Relaxed structures: Sc2InAlN4

One point defect at a time was put into Sc2InAlN4: N vacancy (site 1 of 4); In vacancy; Al-on-In antisite. The perfect cell has 32 atoms. Its lattice was held, and the atoms relaxed.

A neutral N vacancy (site 1 of 4) in Sc2InAlN4 (Pmm2), 32-atom cell, relaxed in r2SCAN (VASP):
31
Lattice="0 4.4958 6.258 0 -4.4958 6.258 6.293 4.4958 0" pbc="T T T"
N 1.576 0.006 1.624
Sc 4.691 2.258 1.718
N 4.71 4.492 1.66
N 3.247 2.206 3.227
Sc 3.147 4.494 3.193
Sc 6.248 4.608 3.175
N 0 -2.25 3.3
Al 1.886 2.207 4.567
Al 1.445 -1.963 4.722
N 1.569 0.099 4.675
Al 4.849 1.961 4.722
N 1.586 4.126 4.673
N 4.708 4.861 4.673
N 0 -2.251 6.063
N 3.242 2.205 6.072
In 3.147 4.494 6.214
In 3.147 -0.002 6.312
In 0.028 4.134 6.258
In 6.266 4.858 6.258
Sc 1.512 -2.266 7.716
Sc 4.782 2.263 7.716
N 1.583 0 7.918
N 4.717 4.487 7.882
Sc 1.603 2.235 7.976
N 0 -2.25 9.337
Sc 3.147 4.494 9.348
Sc 0.045 -0.116 9.433
N 3.046 2.286 9.485
Al 4.407 2.285 10.825
N 4.725 4.394 10.933
N 3.052 2.287 12.33

A neutral N vacancy (site 1 of 4) in Sc2InAlN4 (Pmm2), 32-atom cell, relaxed in PBEsol (VASP):
31
Lattice="0 4.4715 6.2208 0 -4.4715 6.2208 6.2768 4.4715 0" pbc="T T T"
N 1.567 0.005 1.633
Sc 4.658 2.243 1.683
N 4.703 4.466 1.653
N 0 2.234 3.145
N 3.204 2.207 3.185
Sc 3.139 4.47 3.167
Sc 6.245 4.537 3.154
N 0 -2.237 3.25
Al 1.792 2.216 4.513
N 1.568 0.065 4.642
N 1.576 4.193 4.639
N 4.701 4.748 4.639
Al 1.471 -2.025 4.685
Al 4.806 2.022 4.686
N 0 -2.235 6.045
N 3.199 2.209 6.048
In 0.019 4.152 6.22
In 3.138 4.47 6.19
In 6.258 4.781 6.22
In 3.139 -0.001 6.258
Sc 1.514 -2.25 7.69
Sc 4.764 2.246 7.69
N 1.574 0.003 7.874
Sc 1.62 2.225 7.903
N 4.71 4.464 7.854
Sc 3.139 4.47 9.313
Sc 0.032 -0.068 9.376
N 3.073 2.261 9.406
Al 4.486 2.252 10.734
N 4.71 4.405 10.863
N 3.078 2.26 12.268

A neutral In vacancy in Sc2InAlN4 (Pmm2), 32-atom cell, spin-polarized, relaxed in r2SCAN (VASP):
{"group": "Fmm2", "cell": {"a": 8.992, "b": 12.586, "c": 12.516}, "sites": [["Al", "16e", 0.244, 0.1223, 0.8736], ["In", "4a", 0, 0, 0.4991], ["In", "8c", 0, 0.2438, 0.0003], ["N", "8b", 0.25, 0.25, 0.2568], ["N", "8b", 0.25, 0.25, 0.4881], ["N", "8c", 0, 0.1248, 0.6308], ["N", "8c", 0, 0.1256, 0.3739], ["N", "8c", 0, 0.1256, 0.8707], ["N", "8c", 0, 0.1281, 0.1367], ["N", "8d", 0.2472, 0, 0.4862], ["N", "8d", 0.2496, 0, 0.7559], ["Sc", "4a", 0, 0, 0.2516], ["Sc", "4a", 0, 0, 0.7579], ["Sc", "8c", 0, 0.2495, 0.2541], ["Sc", "16e", 0.2453, 0.123, 0.1223]]}

A neutral In vacancy in Sc2InAlN4 (Pmm2), 32-atom cell, spin-polarized, relaxed in PBEsol (VASP) (doubtful):
{"group": "Fmm2", "cell": {"a": 8.943, "b": 12.554, "c": 12.442}, "sites": [["Al", "16e", 0.2436, 0.122, 0.8736], ["In", "4a", 0, 0, 0.4995], ["In", "8c", 0, 0.2433, 0.0005], ["N", "8b", 0.25, 0.25, 0.2554], ["N", "8b", 0.25, 0.25, 0.4883], ["N", "8c", 0, 0.125, 0.6322], ["N", "8c", 0, 0.1257, 0.8702], ["N", "8c", 0, 0.1257, 0.3731], ["N", "8c", 0, 0.1272, 0.1372], ["N", "8d", 0.2465, 0, 0.4879], ["N", "8d", 0.2496, 0, 0.7551], ["Sc", "4a", 0, 0, 0.2511], ["Sc", "4a", 0, 0, 0.759], ["Sc", "8c", 0, 0.2497, 0.2541], ["Sc", "16e", 0.2455, 0.1227, 0.122]]}

A neutral Al-on-In antisite in Sc2InAlN4 (Pmm2), 32-atom cell, relaxed in r2SCAN (VASP):
{"group": "Fmm2", "cell": {"a": 8.992, "b": 12.586, "c": 12.516}, "sites": [["Al", "4a", 0, 0, 0.996], ["Al", "16e", 0.2431, 0.1229, 0.8742], ["In", "4a", 0, 0, 0.4988], ["In", "8c", 0, 0.2488, 0.0001], ["N", "8b", 0.25, 0.25, 0.2554], ["N", "8b", 0.25, 0.25, 0.4871], ["N", "8c", 0, 0.1183, 0.1248], ["N", "8c", 0, 0.1186, 0.8786], ["N", "8c", 0, 0.1249, 0.6308], ["N", "8c", 0, 0.1249, 0.3733], ["N", "8d", 0.2342, 0, 0.9889], ["N", "8d", 0.2492, 0, 0.757], ["Sc", "4a", 0, 0, 0.2539], ["Sc", "4a", 0, 0, 0.7543], ["Sc", "8c", 0, 0.2498, 0.2559], ["Sc", "16e", 0.2471, 0.1241, 0.1241]]}

A neutral Al-on-In antisite in Sc2InAlN4 (Pmm2), 32-atom cell, relaxed in PBEsol (VASP):
{"group": "Fmm2", "cell": {"a": 8.943, "b": 12.554, "c": 12.442}, "sites": [["Al", "4a", 0, 0, 0.9967], ["Al", "16e", 0.2439, 0.1231, 0.8739], ["In", "4a", 0, 0, 0.4994], ["In", "8c", 0, 0.2485, 0.0008], ["N", "8b", 0.25, 0.25, 0.2539], ["N", "8b", 0.25, 0.25, 0.4871], ["N", "8c", 0, 0.1182, 0.1259], ["N", "8c", 0, 0.1187, 0.8783], ["N", "8c", 0, 0.1249, 0.632], ["N", "8c", 0, 0.125, 0.3731], ["N", "8d", 0.2345, 0, 0.9893], ["N", "8d", 0.2494, 0, 0.7556], ["Sc", "4a", 0, 0, 0.2536], ["Sc", "4a", 0, 0, 0.7542], ["Sc", "8c", 0, 0.2499, 0.2558], ["Sc", "16e", 0.2474, 0.1241, 0.1243]]}
